Ni2AgAl4 (I4mm)

This crystal was built from Ni2AgCu4 (Imm2; itself made from Cu by substitution) by replacing Cu by Al.

We optimised the atoms and lattice with plane-wave r2SCAN in VASP, keeping the symmetry. For comparison we relaxed it with the machine-learned potential PET-OMat-S.

Computing times, on virtual CPUs of a shared Intel Xeon server
Method | k-points | One run
r2SCAN (VASP) | 13×13×13 | 6.3 min on 12 CPUs
PET-OMat-S | n/a | under 1 s on 1 CPU
One run is the wall time to compute the 7-atom cell from scratch, at fixed geometry with those k-points, plus any analysis of its bands, orbitals and charges, which differs between methods.

The cell's proportions changed by 34% as it relaxed. A machine-learned potential finds that this structure, once disturbed, distorts and gains at least 10 meV per atom. The properties listed below are for a state with no moment on Ni. The density of states is a broadened average over interpolated bands, and can be 20% or more from the value at the Fermi level itself.

Tetragonal, I4mm (No. 107), with a = 3.129 Å, c = 19.577 Å
Ni 2a (0, 0, 0.8558), 2a (0, 0, 0.1587)
Al 2a (0, 0, 0.0003), 2a (0, 0, 0.4186), 2a (0, 0, 0.2874), 2a (0, 0, 0.7071)
Ag 2a (0, 0, 0.5721)

At 0 K, PET-OMat-S finds almost no stiffness against one strain.

Formation energy (eV/atom): r2SCAN gives −0.301, PET-OMat-S gives −0.294
Volume per atom (Å³): r2SCAN gives 13.69, PET-OMat-S gives 14.05
Density of states at E_F (states/eV per atom): r2SCAN gives 0.21

It has no band gap in r2SCAN.